Relaxed structures from a DFT study of In on Hf's site in HfO2 (Pca21)

They can include metastable forms and reference structures, such as a clean host or a free molecule. Learned potentials proposed many of the starting structures, and made any amorphous part.

A periodic cell (Hf31InO64, charge -1), relaxed in r2SCAN:
96
Lattice="10.4923 0 0 5.2462 -10.0601 0 5.2462 0 -10.1175" pbc="T T T"
Hf 15.904 -8.887 -10.116
In 10.655 -8.85 -10.074
Hf 13.284 -6.205 -10.114
Hf 15.913 -3.861 -10.106
Hf 13.284 -1.173 -10.111
O 14.524 -9.873 -8.856
O 11.904 -5.218 -8.856
O 9.278 -4.837 -8.853
O 11.888 -0.199 -8.859
O 19.735 -9.894 -8.841
O 17.151 -5.224 -8.846
O 14.532 -4.844 -8.849
O 6.674 -0.224 -8.809
O 16.449 -7.894 -8.301
O 8.578 -7.201 -8.302
O 13.833 -7.21 -8.311
O 5.945 -2.868 -8.293
O 11.2 -2.862 -8.303
O 8.579 -2.18 -8.302
O 13.823 -2.188 -8.299
O 11.224 -7.871 -8.166
Hf 12.938 -8.889 -7.572
Hf 18.199 -8.901 -7.601
Hf 10.316 -6.201 -7.57
Hf 15.571 -6.206 -7.588
Hf 7.696 -3.856 -7.585
Hf 12.945 -3.862 -7.582
Hf 5.079 -1.163 -7.59
Hf 10.315 -1.177 -7.593
O 9.082 -9.867 -6.316
O 14.33 -9.88 -6.325
O 6.452 -5.219 -6.32
O 11.7 -5.218 -6.316
O 9.072 -4.839 -6.315
O 14.325 -4.845 -6.323
O 6.453 -0.195 -6.299
O 11.707 -0.193 -6.338
O 7.173 -7.89 -5.783
O 9.794 -7.189 -5.751
O 15.039 -7.203 -5.783
O 7.165 -2.858 -5.774
O 12.413 -2.86 -5.77
O 4.543 -2.173 -5.773
O 9.792 -2.175 -5.777
O 12.437 -7.908 -5.724
Hf 15.918 -8.892 -5.066
Hf 5.42 -3.856 -5.053
Hf 13.293 -1.171 -5.055
Hf 10.669 -8.883 -5.048
Hf 8.043 -6.21 -5.045
Hf 13.293 -6.206 -5.046
Hf 10.665 -3.853 -5.044
Hf 8.045 -1.175 -5.048
O 9.29 -9.877 -3.793
O 14.541 -9.872 -3.806
O 6.673 -5.207 -3.795
O 11.914 -5.215 -3.789
O 9.292 -4.843 -3.789
O 14.538 -4.846 -3.794
O 6.669 -0.19 -3.782
O 11.907 -0.181 -3.816
O 5.953 -7.88 -3.27
O 13.819 -7.203 -3.253
O 8.58 -2.183 -3.259
O 11.191 -7.891 -3.234
O 8.58 -7.206 -3.249
O 5.95 -2.853 -3.249
O 11.196 -2.855 -3.239
O 3.324 -2.169 -3.242
Hf 7.684 -8.891 -2.517
Hf 12.949 -8.89 -2.52
Hf 5.074 -6.212 -2.512
Hf 10.321 -6.207 -2.522
Hf 7.698 -3.854 -2.522
Hf 12.943 -3.851 -2.516
Hf 5.076 -1.167 -2.519
Hf 10.326 -1.157 -2.508
O 9.088 -9.858 -1.264
O 14.263 -9.942 -1.309
O 6.448 -5.196 -1.27
O 11.703 -5.222 -1.263
O 3.83 -4.81 -1.266
O 9.073 -4.844 -1.264
O 1.257 -0.239 -1.289
O 6.433 -0.184 -1.26
O 7.201 -7.849 -0.768
O 12.412 -7.898 -0.709
O 9.808 -7.187 -0.709
O 4.511 -7.144 -0.746
O 1.922 -2.874 -0.696
O 7.156 -2.853 -0.722
O 4.536 -2.162 -0.713
O 9.788 -2.189 -0.712
Hf 13.299 -6.208 -0.001
Hf 5.407 -3.854 0.001
Hf 2.778 -1.158 -0.003

A periodic cell (Hf31InO64, charge +1), relaxed in r2SCAN:
96
Lattice="10.4923 0 0 5.2462 -10.0601 0 5.2462 0 -10.1175" pbc="T T T"
Hf 15.89 -8.883 -10.114
Hf 13.33 -6.061 -10.077
Hf 10.649 -3.865 -10.105
Hf 15.889 -3.799 -10.092
Hf 8.043 -1.168 -10.116
Hf 13.239 -1.178 -10.093
In 10.586 -9.113 -9.953
Hf 18.378 -6.132 -10.02
O 14.527 -9.869 -8.862
O 9.245 -4.84 -8.85
O 11.863 -0.182 -8.856
O 19.677 -9.966 -8.763
O 11.88 -5.219 -8.848
O 17.11 -5.186 -8.811
O 14.519 -4.833 -8.837
O 6.682 -0.27 -8.789
O 16.47 -7.84 -8.355
O 8.632 -7.257 -8.428
O 13.818 -7.207 -8.339
O 5.935 -2.872 -8.263
O 11.185 -2.862 -8.319
O 8.582 -2.176 -8.308
O 13.806 -2.222 -8.293
O 11.213 -7.915 -8.177
Hf 12.934 -8.881 -7.56
Hf 18.184 -8.908 -7.594
Hf 10.315 -6.221 -7.576
Hf 15.542 -6.209 -7.554
Hf 10.305 -1.181 -7.585
Hf 12.913 -3.855 -7.549
Hf 7.702 -3.825 -7.547
Hf 5.06 -1.205 -7.528
O 9.064 -9.873 -6.285
O 14.322 -9.884 -6.326
O 6.439 -5.214 -6.317
O 11.681 -5.234 -6.296
O 9.063 -4.857 -6.314
O 14.301 -4.855 -6.309
O 6.444 -0.192 -6.287
O 11.7 -0.195 -6.342
O 7.152 -7.875 -5.845
O 9.769 -7.21 -5.787
O 15.015 -7.207 -5.786
O 12.388 -2.865 -5.766
O 7.157 -2.845 -5.763
O 4.518 -2.18 -5.757
O 9.777 -2.185 -5.773
O 12.43 -7.906 -5.715
Hf 15.904 -8.897 -5.085
Hf 8.039 -6.226 -5.063
Hf 5.414 -3.848 -5.066
Hf 13.275 -1.19 -5.053
Hf 10.659 -8.884 -5.05
Hf 13.275 -6.209 -5.019
Hf 10.652 -3.857 -5.03
Hf 8.038 -1.158 -5.041
O 9.269 -9.879 -3.783
O 14.536 -9.858 -3.798
O 6.664 -5.199 -3.815
O 11.914 -5.22 -3.757
O 9.274 -4.845 -3.782
O 14.53 -4.806 -3.788
O 6.651 -0.186 -3.778
O 11.889 -0.2 -3.826
O 6.019 -7.867 -3.369
O 8.587 -7.221 -3.273
O 5.954 -2.84 -3.264
O 11.205 -7.869 -3.239
O 13.899 -7.208 -3.203
O 11.205 -2.866 -3.208
O 3.308 -2.175 -3.227
O 8.588 -2.152 -3.239
Hf 7.695 -8.946 -2.613
Hf 5.181 -6.161 -2.644
Hf 12.945 -8.881 -2.536
Hf 10.3 -6.201 -2.527
Hf 12.945 -3.869 -2.491
Hf 7.694 -3.821 -2.531
Hf 5.071 -1.176 -2.525
Hf 10.315 -1.157 -2.514
O 14.258 -9.899 -1.271
O 9.051 -9.834 -1.253
O 6.473 -5.117 -1.307
O 9.087 -4.778 -1.251
O 1.269 -0.191 -1.292
O 6.409 -0.161 -1.255
O 11.646 -5.21 -1.225
O 3.843 -5.097 -1.245
O 6.978 -7.649 -0.865
O 5.487 -7.321 -0.833
O 4.51 -2.217 -0.754
O 12.472 -7.851 -0.729
O 9.678 -7.219 -0.738
O 1.943 -2.904 -0.672
O 7.149 -2.833 -0.719
O 9.805 -2.121 -0.684

A periodic cell (Hf31InO64, charge -3), relaxed in r2SCAN:
96
Lattice="10.4923 0 0 5.2462 -10.0601 0 5.2462 0 -10.1175" pbc="T T T"
Hf 15.883 -8.856 -10.113
Hf 13.306 -6.167 -10.114
Hf 15.937 -3.854 -10.083
Hf 8.082 -1.187 -10.103
Hf 13.204 -1.203 -10.056
O 11.889 -5.217 -8.851
O 11.833 -0.185 -8.856
O 14.517 -9.868 -8.845
O 19.64 -9.912 -8.837
O 17.134 -5.234 -8.819
O 9.268 -4.816 -8.847
O 14.524 -4.83 -8.83
O 6.69 -0.265 -8.836
O 16.437 -7.883 -8.273
O 8.565 -7.178 -8.3
O 13.828 -7.202 -8.305
O 11.215 -2.837 -8.331
O 13.822 -2.214 -8.252
O 5.937 -2.876 -8.24
O 8.607 -2.199 -8.233
O 11.21 -7.875 -8.148
Hf 12.896 -8.895 -7.611
Hf 18.193 -8.888 -7.625
Hf 10.301 -6.212 -7.574
Hf 15.559 -6.195 -7.574
Hf 7.683 -3.858 -7.564
Hf 12.925 -3.866 -7.563
Hf 10.31 -1.162 -7.586
Hf 5.068 -1.133 -7.633
O 11.718 -0.178 -6.356
O 14.327 -9.862 -6.328
O 9.089 -9.837 -6.316
O 6.424 -5.197 -6.298
O 11.676 -5.203 -6.301
O 9.052 -4.837 -6.294
O 14.303 -4.831 -6.313
O 6.446 -0.18 -6.316
O 7.173 -7.869 -5.806
O 15.022 -7.179 -5.777
O 7.175 -2.837 -5.752
O 12.405 -2.845 -5.757
O 9.814 -2.151 -5.768
O 4.548 -2.138 -5.781
O 12.43 -7.903 -5.708
O 9.792 -7.182 -5.747
Hf 10.655 -8.882 -5.06
Hf 15.919 -8.873 -5.072
Hf 13.287 -1.142 -5.054
Hf 8.032 -6.221 -5.014
Hf 13.288 -6.199 -5.03
Hf 5.416 -3.808 -5.04
Hf 10.66 -3.821 -5.005
Hf 8.072 -1.158 -5.033
O 11.868 -0.125 -3.868
O 9.264 -9.87 -3.794
O 14.53 -9.807 -3.803
O 11.918 -5.189 -3.779
O 6.696 -5.145 -3.798
O 9.304 -4.85 -3.781
O 14.541 -4.831 -3.805
O 6.647 -0.19 -3.791
O 5.978 -7.776 -3.338
O 3.351 -2.191 -3.3
O 8.629 -2.196 -3.307
O 11.181 -7.885 -3.238
O 8.594 -7.214 -3.243
O 13.808 -7.178 -3.225
O 5.961 -2.818 -3.233
O 11.192 -2.827 -3.193
Hf 12.915 -8.89 -2.527
Hf 5.075 -6.171 -2.522
Hf 10.32 -6.201 -2.515
Hf 7.723 -3.819 -2.538
Hf 12.929 -3.805 -2.496
Hf 5.055 -1.125 -2.513
Hf 7.622 -8.917 -2.446
Hf 10.35 -1.057 -2.39
O 1.703 -0.689 -1.514
O 8.701 -0.172 -1.451
O 6.487 -5.188 -1.28
O 11.729 -5.239 -1.269
O 9.104 -4.795 -1.266
O 3.855 -4.712 -1.29
O 9.157 -9.763 -1.241
O 6.338 -0.151 -1.241
O 7.345 -7.811 -0.765
O 12.461 -7.908 -0.689
O 9.879 -7.102 -0.672
O 4.527 -6.942 -0.72
O 7.167 -2.877 -0.725
O 4.567 -2.152 -0.714
O 9.857 -2.145 -0.615
O 1.991 -3.009 -0.55
In 5.346 -8.884 -0.189
Hf 13.298 -6.161 -0.016
Hf 5.407 -3.874 -0.012

A periodic cell (Hf31InO64, charge -2, atomic moments summing to 0.8 μB), relaxed in r2SCAN:
96
Lattice="10.4923 0 0 5.2462 -10.0601 0 5.2462 0 -10.1175" pbc="T T T"
Hf 15.901 -8.873 -10.115
In 10.626 -8.796 -10.072
Hf 15.917 -3.851 -10.1
Hf 13.273 -1.169 -10.1
O 14.521 -9.862 -8.855
O 11.892 -5.225 -8.859
O 9.264 -4.818 -8.857
O 11.854 -0.203 -8.865
O 19.663 -9.935 -8.789
O 17.142 -5.221 -8.841
O 14.531 -4.843 -8.85
O 6.692 -0.247 -8.777
O 16.453 -7.891 -8.29
O 8.584 -7.198 -8.307
O 13.838 -7.208 -8.314
O 5.943 -2.869 -8.278
O 11.2 -2.863 -8.303
O 8.59 -2.182 -8.285
O 13.83 -2.227 -8.298
O 11.241 -7.858 -8.06
Hf 12.934 -8.892 -7.568
Hf 18.196 -8.906 -7.608
Hf 10.304 -6.188 -7.565
Hf 15.569 -6.203 -7.591
Hf 12.938 -3.869 -7.584
Hf 7.692 -3.849 -7.587
Hf 5.074 -1.154 -7.593
Hf 10.31 -1.171 -7.603
O 14.341 -9.875 -6.324
O 9.093 -9.845 -6.291
O 6.45 -5.214 -6.319
O 11.701 -5.216 -6.308
O 9.07 -4.829 -6.314
O 14.326 -4.84 -6.327
O 6.455 -0.193 -6.283
O 11.717 -0.19 -6.349
O 7.178 -7.884 -5.779
O 15.042 -7.192 -5.783
O 7.168 -2.851 -5.771
O 12.417 -2.856 -5.763
O 4.543 -2.162 -5.771
O 9.799 -2.165 -5.775
O 12.457 -7.922 -5.675
O 9.801 -7.171 -5.734
Hf 15.924 -8.885 -5.07
Hf 5.423 -3.844 -5.057
Hf 13.294 -1.159 -5.053
Hf 10.67 -8.875 -5.045
Hf 8.044 -6.205 -5.041
Hf 13.296 -6.202 -5.039
Hf 10.663 -3.843 -5.043
Hf 8.05 -1.167 -5.048
O 9.289 -9.871 -3.783
O 14.541 -9.854 -3.811
O 6.678 -5.186 -3.801
O 11.911 -5.207 -3.788
O 9.294 -4.837 -3.792
O 14.531 -4.826 -3.806
O 6.666 -0.191 -3.774
O 11.898 -0.16 -3.846
O 5.952 -7.863 -3.27
O 8.591 -7.197 -3.256
O 8.586 -2.186 -3.28
O 11.187 -7.889 -3.22
O 13.817 -7.185 -3.242
O 5.944 -2.841 -3.248
O 11.189 -2.847 -3.235
O 3.322 -2.157 -3.244
Hf 7.683 -8.888 -2.506
Hf 12.947 -8.889 -2.521
Hf 5.072 -6.187 -2.522
Hf 10.323 -6.198 -2.522
Hf 7.699 -3.842 -2.526
Hf 12.936 -3.831 -2.515
Hf 5.074 -1.151 -2.509
Hf 10.326 -1.143 -2.493
O 14.205 -10.008 -1.351
O 1.355 -0.328 -1.353
O 9.116 -9.819 -1.256
O 6.462 -5.177 -1.278
O 11.714 -5.215 -1.267
O 9.085 -4.821 -1.271
O 3.834 -4.729 -1.28
O 6.419 -0.166 -1.256
O 7.268 -7.816 -0.796
O 4.509 -7.005 -0.758
O 12.438 -7.897 -0.697
O 9.847 -7.149 -0.697
O 1.93 -2.89 -0.663
O 7.151 -2.845 -0.727
O 9.796 -2.182 -0.701
O 4.542 -2.136 -0.701
Hf 8.051 -6.189 -0.006
Hf 13.3 -6.176 -0.013
Hf 5.402 -3.848 -0.007
Hf 2.773 -1.138 -0.004

A periodic cell (Hf63InO128, charge -1), relaxed in r2SCAN:
192
Lattice="0 10.0601 10.1175 0 10.0601 -10.1175 -10.4923 10.0601 0" pbc="T T T"
O -6.454 15.274 -8.851
O -1.255 10.225 -8.839
O -3.837 14.908 -8.849
O -9.056 19.893 -8.803
O -1.919 12.923 -8.299
O -7.157 17.937 -8.299
Hf -0.168 8.896 -7.59
Hf -2.788 11.225 -7.596
Hf -5.414 13.916 -7.584
Hf -8.044 16.267 -7.581
O -1.412 10.253 -6.316
O -4.042 14.904 -6.32
O -6.665 15.273 -6.323
O -9.286 19.924 -6.297
O -0.705 7.886 -5.77
O -3.323 12.231 -5.774
O -5.949 12.915 -5.781
O -8.571 17.259 -5.769
O -3.333 17.269 -5.777
O -5.954 17.945 -5.77
O -0.701 12.934 -5.744
O -8.549 22.276 -5.719
Hf -2.443 8.887 -5.055
Hf -5.069 11.236 -5.054
Hf -10.32 16.263 -5.052
Hf -5.074 16.265 -5.053
Hf -10.315 21.3 -5.051
Hf -7.695 13.912 -5.048
Hf -2.453 13.914 -5.048
Hf -7.701 18.947 -5.05
O -1.208 5.215 -3.794
O -3.825 9.874 -3.796
O -6.446 10.241 -3.798
O -1.203 10.249 -3.791
O -9.068 14.91 -3.797
O -3.828 14.908 -3.79
O -6.449 15.28 -3.793
O -1.205 15.275 -3.788
O -9.077 19.933 -3.781
O -3.83 19.933 -3.793
O -6.455 20.308 -3.789
O -9.073 24.967 -3.786
O -7.152 12.91 -3.258
O -1.914 17.934 -3.264
O -1.919 7.891 -3.243
O -4.536 12.235 -3.248
O -1.922 12.921 -3.235
O -9.789 17.268 -3.247
O -4.544 17.265 -3.245
O -7.169 17.949 -3.242
O -9.794 22.292 -3.23
O -7.167 22.987 -3.233
Hf -0.179 3.847 -2.514
Hf -2.798 6.207 -2.526
Hf -5.42 8.892 -2.52
Hf -0.173 8.887 -2.522
Hf -8.054 11.232 -2.515
Hf -2.795 11.234 -2.524
Hf -5.421 13.913 -2.524
Hf -0.174 13.92 -2.52
Hf -8.047 16.261 -2.522
Hf -2.793 16.269 -2.521
Hf -5.424 18.946 -2.522
Hf -8.046 21.3 -2.523
O -1.424 5.251 -1.265
O -4.033 9.874 -1.265
O -1.416 10.25 -1.265
O -6.642 10.261 -1.265
O -9.293 14.926 -1.271
O -4.04 14.901 -1.265
O -6.665 15.279 -1.264
O -1.42 15.273 -1.262
O -9.291 19.937 -1.262
O -4.074 19.938 -1.261
O -1.488 20.234 -1.312
O -6.678 20.305 -1.263
O -9.289 24.959 -1.259
O -0.747 2.917 -0.751
O -8.533 12.275 -0.769
O -3.336 7.21 -0.719
O -5.955 7.888 -0.721
O -0.704 7.896 -0.71
O -3.323 12.229 -0.715
O -5.93 12.931 -0.71
O -0.707 12.918 -0.712
O -8.581 17.272 -0.718
O -3.337 17.261 -0.721
O -5.96 17.943 -0.714
O -0.706 17.933 -0.71
O -8.576 22.295 -0.711
O -3.339 22.292 -0.715
O -5.956 22.977 -0.717
O -8.562 27.304 -0.692
Hf -2.443 3.855 0.003
Hf -5.079 6.208 0.009
Hf -7.708 8.903 0.002
Hf -2.451 8.887 0.004
Hf -5.077 11.235 0.003
In -10.326 11.272 0.047
Hf -7.698 13.915 0.005
Hf -2.454 13.916 0.006
Hf -10.327 16.263 0.003
Hf -5.074 16.262 0.004
Hf -7.702 18.946 0.008
Hf -2.457 18.945 0.007
Hf -10.322 21.296 0.006
Hf -5.082 21.295 0.006
Hf -7.697 23.98 0.006
Hf -10.318 26.327 0.014
O -1.215 5.228 1.268
O -3.829 9.875 1.264
O -6.45 10.246 1.266
O -1.208 10.248 1.262
O -9.079 14.906 1.263
O -3.831 14.903 1.266
O -6.45 15.286 1.272
O -1.207 15.269 1.265
O -9.081 19.934 1.263
O -3.85 19.925 1.264
O -6.462 20.308 1.266
O -9.075 24.955 1.27
O -4.539 7.209 1.813
O -1.921 7.888 1.812
O -4.538 12.235 1.814
O -7.155 12.913 1.809
O -1.918 12.914 1.811
O -9.787 17.265 1.814
O -4.542 17.263 1.814
O -7.168 17.947 1.817
O -1.915 17.934 1.819
O -9.788 22.293 1.812
O -4.539 22.292 1.813
O -7.161 22.975 1.81
O -9.796 27.31 1.829
O -9.761 12.254 1.957
Hf -2.799 6.202 2.535
Hf -5.426 8.886 2.536
Hf -0.175 8.886 2.532
Hf -8.047 11.234 2.549
Hf -2.799 11.234 2.536
Hf -5.423 13.915 2.533
Hf -0.172 13.916 2.537
Hf -8.045 16.261 2.538
Hf -2.795 16.265 2.536
Hf -5.42 18.948 2.531
Hf -8.043 21.294 2.533
Hf -0.18 3.862 2.552
O -1.423 5.226 3.805
O -4.04 9.873 3.794
O -6.658 10.243 3.802
O -1.417 10.244 3.787
O -9.287 14.909 3.805
O -4.043 14.905 3.795
O -6.664 15.278 3.797
O -1.419 15.276 3.793
O -9.286 19.934 3.785
O -4.037 19.932 3.793
O -6.662 20.306 3.793
O -9.289 24.961 3.797
O -0.704 7.886 4.335
O -3.332 12.235 4.339
O -5.948 12.92 4.345
O -0.71 12.913 4.334
O -8.575 17.268 4.345
O -3.329 17.264 4.345
O -5.952 17.947 4.34
O -8.574 22.297 4.331
Hf -2.445 8.886 5.068
Hf -5.075 11.233 5.065
Hf -7.695 13.918 5.074
Hf -2.45 13.915 5.065
Hf -10.32 16.272 5.078
Hf -5.075 16.266 5.065
Hf -7.697 18.951 5.068
Hf -10.318 21.293 5.061
O -1.202 10.248 6.311
O -3.832 14.906 6.322
O -6.451 15.279 6.328
O -9.079 19.94 6.307
O -4.551 12.235 6.868
O -1.926 12.911 6.855
O -9.787 17.268 6.882
O -4.543 17.269 6.869
O -7.164 17.947 6.872
O -9.787 22.302 6.851
Hf -0.172 8.903 7.612
Hf -2.797 11.23 7.598
Hf -5.417 13.917 7.597
Hf -8.047 16.273 7.606
O -9.232 19.879 8.828
O -4.042 14.909 8.854
O -6.663 15.277 8.853

A periodic cell (Hf63InO128, charge +1), relaxed in r2SCAN:
192
Lattice="0 10.0601 10.1175 0 10.0601 -10.1175 -10.4923 10.0601 0" pbc="T T T"
O -1.305 10.147 -8.754
O -3.868 14.945 -8.812
O -6.455 15.279 -8.848
O -9.048 19.847 -8.784
O -1.857 12.872 -8.412
O -7.144 17.928 -8.327
Hf -2.794 11.219 -7.576
Hf -5.434 13.922 -7.57
Hf -8.037 16.263 -7.589
Hf -0.175 8.835 -7.529
O -1.426 10.246 -6.282
O -4.048 14.917 -6.313
O -6.668 15.272 -6.319
O -9.291 19.933 -6.293
O -0.718 7.884 -5.752
O -3.337 12.248 -5.797
O -5.951 12.911 -5.792
O -0.721 12.919 -5.783
O -8.574 17.279 -5.788
O -3.329 17.275 -5.759
O -5.957 17.949 -5.776
O -8.558 22.289 -5.733
Hf -5.067 11.24 -5.06
Hf -7.69 13.895 -5.071
Hf -10.305 16.276 -5.079
Hf -7.699 18.964 -5.051
Hf -2.461 8.883 -5.031
Hf -2.459 13.921 -5.048
Hf -5.083 16.274 -5.043
Hf -10.326 21.298 -5.046
O -1.19 5.257 -3.795
O -3.839 9.88 -3.791
O -6.463 10.247 -3.811
O -1.208 10.245 -3.775
O -9.059 14.924 -3.822
O -3.839 14.904 -3.79
O -6.458 15.28 -3.789
O -1.212 15.275 -3.793
O -9.076 19.942 -3.784
O -3.822 19.936 -3.794
O -6.445 20.329 -3.794
O -9.075 24.971 -3.792
O -4.54 12.238 -3.255
O -7.144 12.902 -3.283
O -9.769 17.28 -3.269
O -1.925 7.88 -3.231
O -1.924 12.915 -3.249
O -4.543 17.271 -3.239
O -1.91 17.944 -3.247
O -7.152 17.983 -3.243
O -9.791 22.302 -3.24
O -7.154 22.989 -3.231
Hf -0.053 3.905 -2.655
Hf -8.04 11.178 -2.624
Hf -2.776 6.188 -2.493
Hf -5.414 8.887 -2.537
Hf -0.173 8.887 -2.527
Hf -2.798 11.238 -2.514
Hf -5.428 13.915 -2.534
Hf -0.177 13.918 -2.519
Hf -8.028 16.312 -2.53
Hf -2.798 16.26 -2.535
Hf -5.41 18.969 -2.523
Hf -8.046 21.304 -2.526
O -4.05 9.867 -1.262
O -1.427 10.233 -1.255
O -6.672 10.296 -1.274
O -4.045 14.889 -1.259
O -9.255 15.017 -1.312
O -6.626 15.334 -1.262
O -1.422 15.284 -1.263
O -9.297 19.94 -1.265
O -4.048 19.967 -1.261
O -6.664 20.325 -1.268
O -1.467 20.26 -1.272
O -9.294 24.966 -1.265
O -1.395 4.961 -1.25
O -8.749 12.494 -0.883
O -10.231 12.799 -0.852
O -0.733 7.829 -0.752
O -3.308 7.171 -0.691
O -5.945 7.915 -0.733
O -3.369 12.246 -0.724
O -6.068 12.9 -0.735
O -0.725 12.91 -0.727
O -8.567 17.299 -0.708
O -3.328 17.255 -0.732
O -5.937 17.974 -0.706
O -0.694 17.959 -0.694
O -8.572 22.3 -0.716
O -3.198 22.326 -0.727
O -5.917 22.986 -0.714
O -8.573 27.324 -0.707
Hf -5.111 6.245 0.018
Hf -7.693 8.896 -0.005
Hf -2.461 8.889 0.009
Hf -5.089 11.239 0.004
Hf -2.456 13.92 0.006
Hf -7.64 14.064 0.041
Hf -10.313 16.268 0.015
Hf -5.051 16.29 -0.001
Hf -2.476 18.92 0.022
Hf -7.69 18.968 0.002
Hf -10.324 21.299 0.002
Hf -5.061 21.302 0.005
Hf -7.695 23.979 0.002
Hf -10.324 26.32 0.013
Hf -2.594 3.934 0.102
In -10.392 11.01 0.162
O -1.237 5.228 1.263
O -3.837 9.885 1.257
O -1.207 10.243 1.258
O -6.46 10.253 1.261
O -9.087 14.917 1.265
O -3.84 14.9 1.273
O -6.453 15.313 1.273
O -1.208 15.258 1.262
O -9.076 19.937 1.253
O -3.852 19.935 1.27
O -6.438 20.328 1.255
O -9.07 24.954 1.258
O -4.536 7.228 1.817
O -1.918 7.902 1.814
O -4.548 12.239 1.812
O -7.163 12.933 1.784
O -1.92 12.909 1.806
O -9.79 17.267 1.807
O -4.536 17.27 1.807
O -1.917 17.892 1.818
O -7.17 17.969 1.83
O -9.787 22.291 1.803
O -4.492 22.341 1.774
O -7.15 22.976 1.802
O -9.799 27.286 1.84
O -9.76 12.221 1.925
Hf -0.17 3.846 2.543
Hf -5.429 8.898 2.54
Hf -0.17 8.894 2.528
Hf -2.799 11.236 2.531
Hf -0.169 13.913 2.528
Hf -2.801 16.244 2.547
Hf -5.416 18.949 2.528
Hf -8.035 21.292 2.514
Hf -2.794 6.248 2.572
Hf -8.042 11.25 2.561
Hf -5.417 13.915 2.551
Hf -8.047 16.287 2.559
O -1.424 5.214 3.798
O -4.036 9.879 3.794
O -6.657 10.249 3.8
O -1.412 10.249 3.785
O -9.29 14.906 3.796
O -4.04 14.892 3.819
O -6.663 15.279 3.797
O -1.415 15.27 3.799
O -9.273 19.923 3.771
O -4.039 19.939 3.794
O -6.654 20.306 3.783
O -9.284 24.96 3.787
O -0.707 7.882 4.33
O -3.315 12.237 4.349
O -5.951 12.915 4.338
O -0.701 12.923 4.337
O -8.58 17.26 4.345
O -3.33 17.262 4.348
O -5.943 17.941 4.343
O -8.564 22.29 4.292
Hf -7.684 18.934 5.037
Hf -10.314 21.287 5.023
Hf -2.438 8.895 5.071
Hf -5.064 11.238 5.068
Hf -7.694 13.923 5.077
Hf -2.437 13.911 5.08
Hf -10.329 16.262 5.072
Hf -5.061 16.265 5.078
O -1.187 10.249 6.32
O -6.441 15.281 6.329
O -9.076 19.916 6.282
O -3.802 14.903 6.355
O -9.711 22.316 6.741
O -4.509 12.253 6.871
O -1.823 12.908 6.897
O -9.79 17.266 6.877
O -4.516 17.259 6.892
O -7.156 17.949 6.865
Hf -0.171 8.887 7.609
Hf -2.768 11.238 7.579
Hf -5.415 13.921 7.597
Hf -8.049 16.271 7.599
O -9.217 19.947 8.814
O -4.074 14.929 8.888
O -6.673 15.288 8.859
